Relaxed structures: PtCu6Zn

One point defect at a time was put into PtCu6Zn: Zn-on-Cu antisite (site 1 of 2); Cu vacancy (site 2 of 2); Pt vacancy. The perfect cell has 32 atoms. Its lattice was held, and the atoms relaxed.

A neutral Zn-on-Cu antisite (site 1 of 2) in PtCu6Zn (P4/mmm), 32-atom cell, relaxed in r2SCAN:
{"group": "Fmmm", "cell": {"a": 10.343, "b": 10.343, "c": 14.614}, "sites": [["Cu", "4b", 0, 0, 0.5], ["Cu", "8e", 0.25, 0.25, 0], ["Cu", "8f", 0.25, 0.25, 0.25], ["Cu", "8i", 0, 0, 0.2496], ["Cu", "32p", 0.1228, 0.1266, 0.3747], ["Cu", "32p", 0.1233, 0.1285, 0.1256], ["Pt", "8d", 0.25, 0, 0.25], ["Pt", "8g", 0.2494, 0, 0], ["Zn", "4a", 0, 0, 0], ["Zn", "8c", 0, 0.25, 0.25], ["Zn", "8h", 0, 0.2458, 0.5]]}

A neutral Zn-on-Cu antisite (site 1 of 2) in PtCu6Zn (P4/mmm), 32-atom cell, relaxed in PBEsol:
{"group": "Fmmm", "cell": {"a": 10.302, "b": 10.302, "c": 14.547}, "sites": [["Cu", "4b", 0, 0, 0.5], ["Cu", "8e", 0.25, 0.25, 0], ["Cu", "8f", 0.25, 0.25, 0.25], ["Cu", "8i", 0, 0, 0.2496], ["Cu", "32p", 0.1229, 0.1265, 0.3747], ["Cu", "32p", 0.1235, 0.1283, 0.1256], ["Pt", "8d", 0.25, 0, 0.25], ["Pt", "8g", 0.2495, 0, 0], ["Zn", "4a", 0, 0, 0], ["Zn", "8c", 0, 0.25, 0.25], ["Zn", "8h", 0, 0.2459, 0.5]]}

A neutral Cu vacancy (site 2 of 2) in PtCu6Zn (P4/mmm), 32-atom cell, relaxed in r2SCAN:
{"group": "Imm2", "cell": {"a": 7.314, "b": 14.614, "c": 7.314}, "sites": [["Cu", "2a", 0, 0, 0.2562], ["Cu", "2a", 0, 0, 0.7447], ["Cu", "2b", 0, 0.5, 0.7445], ["Cu", "4c", 0.2435, 0.5, 0.4969], ["Cu", "4c", 0.248, 0, 0.5028], ["Cu", "4d", 0, 0.2503, 0.2539], ["Cu", "4d", 0, 0.251, 0.7477], ["Cu", "8e", 0.2459, 0.2503, 0.5004], ["Cu", "8e", 0.2489, 0.3753, 0.2498], ["Cu", "8e", 0.2494, 0.3758, 0.75], ["Pt", "4d", 0, 0.1238, 0.9998], ["Pt", "4d", 0, 0.3767, 0.0032], ["Zn", "4d", 0, 0.1252, 0.5008], ["Zn", "4d", 0, 0.3771, 0.4948]]}

A neutral Cu vacancy (site 2 of 2) in PtCu6Zn (P4/mmm), 32-atom cell, relaxed in PBEsol:
{"group": "Imm2", "cell": {"a": 7.285, "b": 14.547, "c": 7.285}, "sites": [["Cu", "2a", 0, 0, 0.2557], ["Cu", "2a", 0, 0, 0.745], ["Cu", "2b", 0, 0.5, 0.7448], ["Cu", "4c", 0.2439, 0.5, 0.4969], ["Cu", "4c", 0.2478, 0, 0.5028], ["Cu", "4d", 0, 0.2503, 0.2536], ["Cu", "4d", 0, 0.2511, 0.748], ["Cu", "8e", 0.2463, 0.2502, 0.5004], ["Cu", "8e", 0.2491, 0.3754, 0.2498], ["Cu", "8e", 0.2492, 0.3758, 0.75], ["Pt", "4d", 0, 0.1239, 0.9999], ["Pt", "4d", 0, 0.377, 0.0036], ["Zn", "4d", 0, 0.1254, 0.5007], ["Zn", "4d", 0, 0.3772, 0.4943]]}

A neutral Pt vacancy in PtCu6Zn (P4/mmm), 32-atom cell, relaxed in r2SCAN:
{"group": "I4/mmm", "cell": {"a": 7.314, "c": 14.614}, "sites": [["Cu", "8f", 0.25, 0.25, 0.25], ["Cu", "8h", 0.245, 0.245, 0], ["Cu", "16n", 0, 0.2491, 0.1222], ["Cu", "16n", 0, 0.255, 0.3756], ["Pt", "2b", 0, 0, 0.5], ["Pt", "4e", 0, 0, 0.2487], ["Zn", "4c", 0, 0.5, 0], ["Zn", "4d", 0, 0.5, 0.25]]}

A neutral Pt vacancy in PtCu6Zn (P4/mmm), 32-atom cell, relaxed in PBEsol:
{"group": "I4/mmm", "cell": {"a": 7.285, "c": 14.547}, "sites": [["Cu", "8f", 0.25, 0.25, 0.25], ["Cu", "8h", 0.2452, 0.2452, 0], ["Cu", "16n", 0, 0.2485, 0.1222], ["Cu", "16n", 0, 0.2549, 0.3756], ["Pt", "2b", 0, 0, 0.5], ["Pt", "4e", 0, 0, 0.2491], ["Zn", "4c", 0, 0.5, 0], ["Zn", "4d", 0, 0.5, 0.25]]}
